Relaxed structures: NbFe2Al

Biaxial strain was applied to NbFe2Al in the (110) plane. Positive strain is tensile. The atoms and the rest of the lattice relaxed, so that the only stress is the imposed one.

NbFe2Al (Fm-3m), relaxed in HSE06 (VASP):
{"group": "Fm-3m", "cell": {"a": 5.846}, "sites": [["Al", "4b", 0, 0, 0.5], ["Fe", "8c", 0.25, 0.25, 0.25], ["Nb", "4a", 0, 0, 0]]}

NbFe2Al (Fm-3m), relaxed in r2SCAN (VASP):
{"group": "Fm-3m", "cell": {"a": 5.872}, "sites": [["Al", "4b", 0, 0, 0.5], ["Fe", "8c", 0.25, 0.25, 0.25], ["Nb", "4a", 0, 0, 0]]}

NbFe2Al (Fm-3m), relaxed in LDA (GPAW):
{"group": "Fm-3m", "cell": {"a": 5.799}, "sites": [["Al", "4b", 0, 0, 0.5], ["Fe", "8c", 0.25, 0.25, 0.25], ["Nb", "4a", 0, 0, 0]]}

NbFe2Al (Fm-3m), relaxed in OFR2 (VASP):
{"group": "Fm-3m", "cell": {"a": 5.851}, "sites": [["Al", "4b", 0, 0, 0.5], ["Fe", "8c", 0.25, 0.25, 0.25], ["Nb", "4a", 0, 0, 0]]}

NbFe2Al (Fm-3m), relaxed in LC-ωPBE (VASP):
{"group": "Fm-3m", "cell": {"a": 5.795}, "sites": [["Al", "4b", 0, 0, 0.5], ["Fe", "8c", 0.25, 0.25, 0.25], ["Nb", "4a", 0, 0, 0]]}

NbFe2Al (Fm-3m), relaxed in vdW-DF (SIESTA):
{"group": "Fm-3m", "cell": {"a": 5.983}, "sites": [["Al", "4b", 0, 0, 0.5], ["Fe", "8c", 0.25, 0.25, 0.25], ["Nb", "4a", 0, 0, 0]]}

NbFe2Al (Fm-3m), -2% biaxial strain in the (110) plane, relaxed in HSE06 (VASP):
{"group": "Immm", "cell": {"a": 4.051, "b": 4.177, "c": 5.729}, "sites": [["Al", "2c", 0, 0, 0.5], ["Fe", "4j", 0, 0.5, 0.2496], ["Nb", "2a", 0, 0, 0]]}

NbFe2Al (Fm-3m), -2% biaxial strain in the (110) plane, relaxed in PBEsol (VASP):
{"group": "Immm", "cell": {"a": 4.051, "b": 4.191, "c": 5.729}, "sites": [["Al", "2c", 0, 0, 0.5], ["Fe", "4j", 0, 0.5, 0.2498], ["Nb", "2a", 0, 0, 0]]}

NbFe2Al (Fm-3m), -2% biaxial strain in the (110) plane, relaxed in r2SCAN (VASP):
{"group": "Immm", "cell": {"a": 4.069, "b": 4.203, "c": 5.755}, "sites": [["Al", "2c", 0, 0, 0.5], ["Fe", "4j", 0, 0.5, 0.2497], ["Nb", "2a", 0, 0, 0]]}

NbFe2Al (Fm-3m), -2% biaxial strain in the (110) plane, relaxed in LDA (GPAW):
{"group": "Immm", "cell": {"a": 4.019, "b": 4.16, "c": 5.683}, "sites": [["Al", "2c", 0, 0, 0.5], ["Fe", "4j", 0, 0.5, 0.25], ["Nb", "2a", 0, 0, 0]]}

NbFe2Al (Fm-3m), -2% biaxial strain in the (110) plane, relaxed in OFR2 (VASP):
{"group": "Immm", "cell": {"a": 4.054, "b": 4.19, "c": 5.734}, "sites": [["Al", "2c", 0, 0, 0.5], ["Fe", "4j", 0, 0.5, 0.2498], ["Nb", "2a", 0, 0, 0]]}

NbFe2Al (Fm-3m), -2% biaxial strain in the (110) plane, relaxed in LC-ωPBE (VASP):
{"group": "Immm", "cell": {"a": 4.015, "b": 4.136, "c": 5.679}, "sites": [["Al", "2c", 0, 0, 0.5], ["Fe", "4j", 0, 0.5, 0.2495], ["Nb", "2a", 0, 0, 0]]}

NbFe2Al (Fm-3m), -2% biaxial strain in the (110) plane, relaxed in vdW-DF (SIESTA):
{"group": "Immm", "cell": {"a": 4.146, "b": 4.291, "c": 5.863}, "sites": [["Al", "2c", 0, 0, 0.5], ["Fe", "4j", 0, 0.5, 0.2495], ["Nb", "2a", 0, 0, 0]]}

NbFe2Al (Fm-3m), -1% biaxial strain in the (110) plane, relaxed in HSE06 (VASP):
{"group": "Immm", "cell": {"a": 4.093, "b": 4.155, "c": 5.788}, "sites": [["Al", "2c", 0, 0, 0.5], ["Fe", "4j", 0, 0.5, 0.2498], ["Nb", "2a", 0, 0, 0]]}

NbFe2Al (Fm-3m), -1% biaxial strain in the (110) plane, relaxed in PBEsol (VASP):
{"group": "Immm", "cell": {"a": 4.093, "b": 4.162, "c": 5.788}, "sites": [["Al", "2c", 0, 0, 0.5], ["Fe", "4j", 0, 0.5, 0.2499], ["Nb", "2a", 0, 0, 0]]}

NbFe2Al (Fm-3m), -1% biaxial strain in the (110) plane, relaxed in r2SCAN (VASP):
{"group": "Immm", "cell": {"a": 4.111, "b": 4.178, "c": 5.813}, "sites": [["Al", "2c", 0, 0, 0.5], ["Fe", "4j", 0, 0.5, 0.2499], ["Nb", "2a", 0, 0, 0]]}

NbFe2Al (Fm-3m), -1% biaxial strain in the (110) plane, relaxed in LDA (GPAW):
{"group": "Immm", "cell": {"a": 4.06, "b": 4.13, "c": 5.741}, "sites": [["Al", "2c", 0, 0, 0.5], ["Fe", "4j", 0, 0.5, 0.25], ["Nb", "2a", 0, 0, 0]]}

NbFe2Al (Fm-3m), -1% biaxial strain in the (110) plane, relaxed in OFR2 (VASP):
{"group": "Immm", "cell": {"a": 4.096, "b": 4.164, "c": 5.792}, "sites": [["Al", "2c", 0, 0, 0.5], ["Fe", "4j", 0, 0.5, 0.2499], ["Nb", "2a", 0, 0, 0]]}

NbFe2Al (Fm-3m), -1% biaxial strain in the (110) plane, relaxed in LC-ωPBE (VASP):
{"group": "Immm", "cell": {"a": 4.056, "b": 4.117, "c": 5.737}, "sites": [["Al", "2c", 0, 0, 0.5], ["Fe", "4j", 0, 0.5, 0.2497], ["Nb", "2a", 0, 0, 0]]}

NbFe2Al (Fm-3m), -1% biaxial strain in the (110) plane, relaxed in vdW-DF (SIESTA):
{"group": "Immm", "cell": {"a": 4.188, "b": 4.259, "c": 5.923}, "sites": [["Al", "2c", 0, 0, 0.5], ["Fe", "4j", 0, 0.5, 0.2499], ["Nb", "2a", 0, 0, 0]]}

NbFe2Al (Fm-3m), +1% biaxial strain in the (110) plane, relaxed in HSE06 (VASP):
{"group": "Immm", "cell": {"a": 4.113, "b": 4.175, "c": 5.905}, "sites": [["Al", "2c", 0, 0, 0.5], ["Fe", "4j", 0, 0.5, 0.2498], ["Nb", "2a", 0, 0, 0]]}

NbFe2Al (Fm-3m), +1% biaxial strain in the (110) plane, relaxed in PBEsol (VASP):
{"group": "Immm", "cell": {"a": 4.106, "b": 4.175, "c": 5.905}, "sites": [["Al", "2c", 0, 0, 0.5], ["Fe", "4j", 0, 0.5, 0.25], ["Nb", "2a", 0, 0, 0]]}

NbFe2Al (Fm-3m), +1% biaxial strain in the (110) plane, relaxed in r2SCAN (VASP):
{"group": "Immm", "cell": {"a": 4.127, "b": 4.194, "c": 5.931}, "sites": [["Al", "2c", 0, 0, 0.5], ["Fe", "4j", 0, 0.5, 0.2499], ["Nb", "2a", 0, 0, 0]]}

NbFe2Al (Fm-3m), +1% biaxial strain in the (110) plane, relaxed in LDA (GPAW):
{"group": "Immm", "cell": {"a": 4.072, "b": 4.142, "c": 5.857}, "sites": [["Al", "2c", 0, 0, 0.5], ["Fe", "4j", 0, 0.5, 0.25], ["Nb", "2a", 0, 0, 0]]}

NbFe2Al (Fm-3m), +1% biaxial strain in the (110) plane, relaxed in OFR2 (VASP):
{"group": "Immm", "cell": {"a": 4.11, "b": 4.178, "c": 5.909}, "sites": [["Al", "2c", 0, 0, 0.5], ["Fe", "4j", 0, 0.5, 0.2499], ["Nb", "2a", 0, 0, 0]]}

NbFe2Al (Fm-3m), +1% biaxial strain in the (110) plane, relaxed in LC-ωPBE (VASP):
{"group": "Immm", "cell": {"a": 4.078, "b": 4.138, "c": 5.852}, "sites": [["Al", "2c", 0, 0, 0.5], ["Fe", "4j", 0, 0.5, 0.2498], ["Nb", "2a", 0, 0, 0]]}

NbFe2Al (Fm-3m), +1% biaxial strain in the (110) plane, relaxed in vdW-DF (SIESTA):
{"group": "Immm", "cell": {"a": 4.212, "b": 4.273, "c": 6.043}, "sites": [["Al", "2c", 0, 0, 0.5], ["Fe", "4j", 0, 0.5, 0.2499], ["Nb", "2a", 0, 0, 0]]}

NbFe2Al (Fm-3m), +2% biaxial strain in the (110) plane, relaxed in HSE06 (VASP):
{"group": "Immm", "cell": {"a": 4.091, "b": 4.217, "c": 5.963}, "sites": [["Al", "2c", 0, 0, 0.5], ["Fe", "4j", 0, 0.5, 0.2497], ["Nb", "2a", 0, 0, 0]]}

NbFe2Al (Fm-3m), +2% biaxial strain in the (110) plane, relaxed in PBEsol (VASP):
{"group": "Immm", "cell": {"a": 4.078, "b": 4.217, "c": 5.963}, "sites": [["Al", "2c", 0, 0, 0.5], ["Fe", "4j", 0, 0.5, 0.25], ["Nb", "2a", 0, 0, 0]]}

NbFe2Al (Fm-3m), +2% biaxial strain in the (110) plane, relaxed in r2SCAN (VASP):
{"group": "Immm", "cell": {"a": 4.102, "b": 4.235, "c": 5.99}, "sites": [["Al", "2c", 0, 0, 0.5], ["Fe", "4j", 0, 0.5, 0.2498], ["Nb", "2a", 0, 0, 0]]}

NbFe2Al (Fm-3m), +2% biaxial strain in the (110) plane, relaxed in LDA (GPAW):
{"group": "Immm", "cell": {"a": 4.041, "b": 4.183, "c": 5.915}, "sites": [["Al", "2c", 0, 0, 0.5], ["Fe", "4j", 0, 0.5, 0.2501], ["Nb", "2a", 0, 0, 0]]}

NbFe2Al (Fm-3m), +2% biaxial strain in the (110) plane, relaxed in OFR2 (VASP):
{"group": "Immm", "cell": {"a": 4.084, "b": 4.22, "c": 5.968}, "sites": [["Al", "2c", 0, 0, 0.5], ["Fe", "4j", 0, 0.5, 0.2499], ["Nb", "2a", 0, 0, 0]]}

NbFe2Al (Fm-3m), +2% biaxial strain in the (110) plane, relaxed in LC-ωPBE (VASP):
{"group": "Immm", "cell": {"a": 4.059, "b": 4.179, "c": 5.91}, "sites": [["Al", "2c", 0, 0, 0.5], ["Fe", "4j", 0, 0.5, 0.2495], ["Nb", "2a", 0, 0, 0]]}

NbFe2Al (Fm-3m), +2% biaxial strain in the (110) plane, relaxed in vdW-DF (SIESTA):
{"group": "Immm", "cell": {"a": 4.185, "b": 4.315, "c": 6.102}, "sites": [["Al", "2c", 0, 0, 0.5], ["Fe", "4j", 0, 0.5, 0.2497], ["Nb", "2a", 0, 0, 0]]}

NbFe2Al (Fm-3m), +2% biaxial strain in the (110) plane, other dimensions held, relaxed in HSE06 (VASP):
{"group": "Immm", "cell": {"a": 4.134, "b": 4.217, "c": 5.963}, "sites": [["Al", "2c", 0, 0, 0.5], ["Fe", "4j", 0, 0.5, 0.2498], ["Nb", "2a", 0, 0, 0]]}

NbFe2Al (Fm-3m), +2% biaxial strain in the (110) plane, other dimensions held, relaxed in PBEsol (VASP):
{"group": "Immm", "cell": {"a": 4.134, "b": 4.217, "c": 5.963}, "sites": [["Al", "2c", 0, 0, 0.5], ["Fe", "4j", 0, 0.5, 0.25], ["Nb", "2a", 0, 0, 0]]}

NbFe2Al (Fm-3m), +2% biaxial strain in the (110) plane, other dimensions held, relaxed in r2SCAN (VASP):
{"group": "Immm", "cell": {"a": 4.152, "b": 4.235, "c": 5.99}, "sites": [["Al", "2c", 0, 0, 0.5], ["Fe", "4j", 0, 0.5, 0.2499], ["Nb", "2a", 0, 0, 0]]}

NbFe2Al (Fm-3m), +2% biaxial strain in the (110) plane, other dimensions held, relaxed in LDA (GPAW):
{"group": "Immm", "cell": {"a": 4.101, "b": 4.183, "c": 5.915}, "sites": [["Al", "2c", 0, 0, 0.5], ["Fe", "4j", 0, 0.5, 0.2501], ["Nb", "2a", 0, 0, 0]]}

NbFe2Al (Fm-3m), +2% biaxial strain in the (110) plane, other dimensions held, relaxed in OFR2 (VASP):
{"group": "Immm", "cell": {"a": 4.137, "b": 4.22, "c": 5.968}, "sites": [["Al", "2c", 0, 0, 0.5], ["Fe", "4j", 0, 0.5, 0.25], ["Nb", "2a", 0, 0, 0]]}

NbFe2Al (Fm-3m), +2% biaxial strain in the (110) plane, other dimensions held, relaxed in LC-ωPBE (VASP):
{"group": "Immm", "cell": {"a": 4.097, "b": 4.179, "c": 5.91}, "sites": [["Al", "2c", 0, 0, 0.5], ["Fe", "4j", 0, 0.5, 0.2496], ["Nb", "2a", 0, 0, 0]]}

NbFe2Al (Fm-3m), +2% biaxial strain in the (110) plane, other dimensions held, relaxed in vdW-DF (SIESTA):
{"group": "Immm", "cell": {"a": 4.23, "b": 4.315, "c": 6.102}, "sites": [["Al", "2c", 0, 0, 0.5], ["Fe", "4j", 0, 0.5, 0.2499], ["Nb", "2a", 0, 0, 0]]}
